Crystal record: Sr2FeNbO6 (I4/m)

The starting structure is a calculated one from the Open Quantum Materials Database.

Method
VASP relaxed the cell in r2SCAN, with PBE PAW potentials (O, Fe, Sr_sv, Nb_sv), a 520 eV cutoff, Gaussian smearing of 0.1 eV. That geometry also served for G0W0@r2SCAN (VASP).

Computing times, on virtual CPUs of a shared Intel Xeon server
Method | k-points | One run
r2SCAN (VASP) | 8×8×8 | not given
r2SCAN (GPAW) | 8×8×8 | 13 min on 8 CPUs
r2SCAN+rVV10 (VASP) | 8×8×8 | not given
HSE06 (Quantum ESPRESSO) | 5×5×5 | not given
G0W0@r2SCAN (VASP) | 4×4×4 | not given
evGW0@r2SCAN (VASP) | 3×3×3 | not given
G0W0+BSE (VASP) | 6×6×6 | not given
PBEsol+DMFT (w2dynamics) | 8×8×8 | not given
One run is the wall time to compute the 10-atom cell from scratch, at fixed geometry with those k-points, plus any analysis of its bands, orbitals and charges, which differs between methods. The time of a method with +BSE in its name includes its semilocal bands and screening, but not the run whose gap it borrows. DMFT's k-points and times are for primitive cells, which can have fewer atoms, and one run covers its bands and all the iterations of its loop.

The G0W0@r2SCAN gap is rough, as its basis and k-mesh aren't fully converged. Bulk Sr2FeNbO6 was computed with parallel spins. At its relaxed geometry under PBEsol, one antiparallel start ends about 30 meV per magnetic atom lower, so the moment, gap and stability given are not the ground state's. A review of the runs doubts the band gap from HSE06 (Quantum ESPRESSO), as the step to a band edge, which was taken from another method's bands, may not hold here. A review of the runs doubts the band gap and spin moment per atom from HSE06 (Quantum ESPRESSO), as the run may have ended in a false, metastable or unconverged electronic or spin state.

Structure
The crystal is tetragonal (I4/m). Its primitive cell in POSCAR format:
Sr2FeNbO6
1.0
-2.7962 2.7962 4.004
2.7962 -2.7962 4.004
2.7962 2.7962 -4.004
O Fe Sr Nb
6 1 2 1
Direct
0.2521 0.2521 0
0.7479 0.7479 0
0.2877 0.2162 0.5039
0.7123 0.7838 0.4961
0.2162 0.7123 0.9284
0.7838 0.2877 0.0716
0 0 0
0.75 0.25 0.5
0.25 0.75 0.5
0.5 0.5 0

Stability
At 0 K, the machine-learned potential MACE-MPA-0 finds it unstable, with imaginary vibration at the zone centre (down to 53i cm⁻¹).

Properties
Band gap (eV): r2SCAN gives 1.00, G0W0@r2SCAN gives 2.49
Formation energy (eV/atom): r2SCAN gives −2.906
Spin moment per atom (μB): r2SCAN gives 0.50
Volume per atom (Å³): r2SCAN gives 12.52

In r2SCAN the valence edge is mainly O p and Fe d; the conduction edge is mainly Fe d. The self-consistent evGW0@r2SCAN in the program VASP gives a band gap of 3.05 eV. The hybrid HSE06 in the program Quantum ESPRESSO disagrees on the spin moment per atom, giving 0.10 μB. OptPBE-vdW in the program VASP disagrees on the spin moment per atom, giving 0.25 μB. Dynamical mean-field theory (PBEsol+DMFT in w2dynamics; U = 7.2 eV and J = 0.82 eV on Fe d; a static U of 8 eV on O p) describes the paramagnet at 600 K. Such results depend on U and J, and a gap is typically 0.6 eV off. The paramagnet is an insulator, whose states are 42% Fe d just below the gap and 4% just above. It has a gap of about 2.5 eV and unscreened d moments of up to 4.7 μB. Excitons were added by the Bethe-Salpeter equation (G0W0+BSE, in VASP), on r2SCAN bands moved rigidly to the gap of G0W0@r2SCAN. In tests, such excitons' binding energies lay 10 to 90% above those of published calculations. The ions are held still. In a polar crystal their screening weakens the real binding, at times severalfold if it is well under 1 eV. In a magnet the binding energy is rough, and excitons that flip a spin are left out. The equation's k-mesh and limited bands can put its refractive index 5% off, or 10% near the absorption edge. Too narrow a borrowed gap puts the excitons too low by as much, and an index too high. In G0W0+BSE, the lowest direct exciton's binding energy is 0.51 eV and the mean refractive index at 589 nm is 2.34. The binding energy counts from the smallest direct gap, and that exciton is dark or weak.

Experiment
The measured lattice constant a is 5.6078 Å (Tao et al., 2004), while r2SCAN gives 5.592 Å. The measured lattice constant c is 7.9658 Å (Tao et al., 2004), while r2SCAN gives 8.008 Å. The measured volume per atom is 12.53 Å³ (Tao et al., 2004), while r2SCAN gives 12.52 Å³.